Relaxed structures: MoPBr

In a sheet of MoPBr, a fraction x of the Mo atoms was replaced by W. Every composition used one cell of 12 atoms with 4 of these sites, and the atoms and the in-plane lattice relaxed.

A sheet of Mo3WP4Br4, relaxed in PBE (VASP):
12
Lattice="6.5245 0 0 -3.2622 5.6504 0 0 0 16.4463" pbc="T T F"
P 1.642 0.936 6.513
P 4.883 0.936 6.513
P 0 3.779 6.513
P 3.262 3.767 6.527
W 0 1.883 8.046
Mo 3.262 1.904 8.125
Mo -1.649 4.699 8.125
Mo 1.649 4.699 8.125
Br 1.622 0.947 9.93
Br 4.903 0.947 9.93
Br 0 3.756 9.93
Br 3.262 3.767 9.967

A sheet of MoWP2Br2, relaxed in PBE (VASP):
12
Lattice="6.5263 -0.0007 0 -3.2637 5.6516 0 0 0 16.4497" pbc="T T F"
P 1.642 0.935 6.523
P 4.886 0.947 6.512
P -0.009 3.773 6.512
P 3.274 3.761 6.523
W 0.018 1.874 8.065
Mo 3.247 1.893 8.142
Mo -1.648 4.719 8.142
W 1.649 4.699 8.065
Br 4.902 0.937 9.928
Br 0.007 3.763 9.928
Br 1.621 0.948 9.963
Br 3.252 3.773 9.963

A sheet of MoW3P4Br4, relaxed in PBE (VASP):
12
Lattice="6.5242 0 0 -3.2621 5.6501 0 0 0 16.4531" pbc="T T F"
P 1.631 0.93 6.52
P 4.893 0.942 6.511
P -0.01 3.773 6.52
P 3.272 3.773 6.52
W 0.017 1.893 8.083
W 3.245 1.893 8.083
W 1.631 4.689 8.083
Mo -1.631 4.708 8.159
Br 4.893 0.942 9.926
Br 1.631 0.952 9.961
Br 0.009 3.762 9.961
Br 3.254 3.762 9.961

A sheet of WPBr, relaxed in PBE (VASP):
12
Lattice="6.5201 0 0 -3.26 5.6466 0 0 0 16.4565" pbc="T T F"
P 1.63 0.941 6.517
P 4.89 0.941 6.517
P 0 3.764 6.517
P 3.26 3.764 6.517
W 0 1.882 8.1
W 3.26 1.882 8.1
W -1.63 4.705 8.1
W 1.63 4.705 8.1
Br 1.63 0.941 9.959
Br 4.89 0.941 9.959
Br 0 3.764 9.959
Br 3.26 3.764 9.959
